HfAgSi2 (P4/nmm)

This crystal was modelled from ZrAuSi2 (P4/nmm; itself made from ZrCuSi2 by substitution) by replacing Au by Ag, then replacing Zr by Hf.

We optimised the atoms and lattice with plane-wave PBEsol in VASP, keeping the symmetry. For comparison we relaxed it with the machine-learned potential PET-OMAD-S.

Computing times, on virtual CPUs of a shared server
Method | k-points | One run
PBEsol (VASP) | 10×10×4 | 1.8 min on 1 CPU
LAK (VASP) | 10×10×4 | 3.4 min on 2 CPUs
PET-OMAD-S | n/a | under 1 s on 1 CPU
One run is the wall time to compute the 8-atom cell from scratch, at fixed geometry with those k-points, plus any analysis of its bands, orbitals and charges, which differs between methods.

The density of states is a broadened average over interpolated bands, and can be 20% or more from the value at the Fermi level itself.

Property | PBEsol | PET-OMAD-S
Formation energy (eV/atom) | −0.382 | −0.389
Volume per atom (Å³) | 16.24 | 16.25
Bulk modulus (GPa) | n/a | 131
Density of states at E_F (states/eV per atom) | 0.37 | n/a

It has no band gap in PBEsol, and the states at the Fermi level are mainly Hf d and Si p.

At 0 K, PET-OMAD-S finds no imaginary vibration in a supercell of 32 atoms.

Tetragonal, P4/nmm (No. 129, origin choice 1), with a = 3.758 Å, c = 9.197 Å
Si 2c (0, 1/2, 0.206), 2b (0, 0, 1/2)
Hf 2c (1/2, 0, 0.277)
Ag 2a (0, 0, 0)